Relaxed structures: Fe2Co3Pt2Ni

In Fe2Co3Pt2Ni, one Ni atom in 4 was replaced by Li, B or Ag. All runs used one cell of 32 atoms, in which the atoms and the lattice relaxed.

Fe2Co3Pt2Ni (C2), spin-polarized, relaxed in PBEsol:
{"group": "C2", "cell": {"a": 5.149, "b": 5.15, "c": 7.645, "beta": 109.66}, "sites": [["Co", "2b", 0, 0.2501, 0.5], ["Co", "4c", 0.2498, 0.75, 0.9996], ["Fe", "4c", 0.1231, 0.5, 0.2461], ["Ni", "2b", 0, 0.7499, 0.5], ["Pt", "4c", 0.1258, 0, 0.2518]]}

Li substituting for Ni in Fe2Co3Pt2Ni (C2), 1 in 4, spin-polarized, relaxed in PBEsol:
32
Lattice="-7.3036 0.0016 0.0005 -0.0016 7.3036 -0.0005 1.826 1.826 -7.1698" pbc="T T T"
Co -1.829 3.652 -7.151
Co -1.83 7.304 -7.158
Co -3.653 9.127 -7.167
Pt -5.48 1.822 -5.368
Pt -1.824 1.836 -5.352
Fe -3.676 3.652 -5.435
Fe 0.024 3.658 -5.432
Pt -5.477 5.486 -5.373
Pt -1.828 5.47 -5.356
Fe -3.652 7.305 -5.404
Fe -0.003 7.298 -5.399
Co -3.671 1.807 -3.583
Co 0.019 1.807 -3.585
Ni -5.477 3.655 -3.585
Li -1.828 3.654 -3.585
Co -3.672 5.498 -3.585
Co 0.019 5.497 -3.587
Ni -5.478 7.304 -3.585
Ni -1.829 7.303 -3.585
Fe -5.472 1.829 -1.771
Pt -0.01 3.65 -1.818
Pt -3.644 3.654 -1.814
Fe -5.479 5.478 -1.766
Pt -3.66 7.303 -1.797
Pt 0.004 7.306 -1.801
Fe -1.832 1.803 -1.738
Fe -1.826 5.502 -1.735
Co -7.302 1.828 0.001
Co -5.478 3.656 -0.012
Co -1.826 3.655 -0.019
Co -7.301 5.479 -0.003
Co -1.828 7.302 -0.001

B substituting for Ni in Fe2Co3Pt2Ni (C2), 1 in 4, spin-polarized, relaxed in PBEsol:
32
Lattice="-7.327 0.0011 -0.0005 -0.0011 7.327 0.0005 1.8309 1.8309 -7.0413" pbc="T T T"
Co -3.641 1.836 -7.015
Co -0.025 1.836 -7.037
Co -0.022 5.492 -7.025
Co -1.831 7.307 -6.981
Pt -5.503 1.806 -5.296
Fe -3.722 3.659 -5.303
Fe 0.055 3.678 -5.29
Pt -5.48 5.523 -5.294
Fe -3.628 7.334 -5.315
Fe -0.037 7.314 -5.308
Pt -1.825 1.963 -5.158
Pt -1.845 5.372 -5.165
Co -3.709 1.789 -3.517
Co 0.046 1.785 -3.521
B -1.818 3.649 -3.521
Ni -5.496 3.663 -3.517
Co -3.708 5.539 -3.521
Co 0.042 5.54 -3.524
Ni -5.498 7.329 -3.521
Ni -1.832 7.327 -3.524
Pt -3.541 3.676 -1.876
Pt -0.132 3.656 -1.884
Fe -1.847 1.775 -1.751
Fe -5.483 1.868 -1.733
Fe -5.503 5.459 -1.726
Fe -1.828 5.552 -1.738
Pt -3.692 7.311 -1.747
Pt 0.024 7.334 -1.745
Co -5.476 3.662 -0.06
Co -3.661 1.853 -0.016
Co -0.005 1.855 -0.005
Co -0.005 5.472 -0.026

Ag substituting for Ni in Fe2Co3Pt2Ni (C2), 1 in 4, spin-polarized, relaxed in PBEsol:
32
Lattice="-7.3225 0.0004 0.0005 -0.0004 7.3225 -0.0005 1.831 1.831 -7.2419" pbc="T T T"
Co -5.486 3.655 -7.236
Co -1.836 3.655 -7.217
Co -3.667 5.498 -7.222
Co -5.486 7.33 -7.231
Pt -1.833 1.771 -5.462
Fe -3.683 3.663 -5.521
Fe 0.021 3.661 -5.528
Pt -1.822 5.553 -5.462
Fe -3.681 7.32 -5.453
Fe 0.021 7.325 -5.457
Pt -5.49 1.835 -5.42
Pt -5.498 5.489 -5.421
Co -3.697 1.795 -3.62
Co 0.036 1.795 -3.621
Ni -5.492 3.663 -3.628
Ag -1.83 3.661 -3.621
Co -3.697 5.528 -3.621
Co 0.036 5.528 -3.622
Ni -5.492 7.323 -3.621
Ni -1.832 7.323 -3.614
Fe -5.494 1.81 -1.785
Pt -3.722 3.653 -1.78
Pt 0.06 3.664 -1.78
Fe -5.489 5.512 -1.789
Pt -3.658 7.329 -1.821
Pt -0.004 7.321 -1.822
Fe -1.83 1.81 -1.714
Fe -1.832 5.514 -1.721
Co -1.824 3.667 -0.025
Co -3.667 5.498 -0.02
Co -5.499 7.317 -0.011
Co -1.824 7.317 -0.005
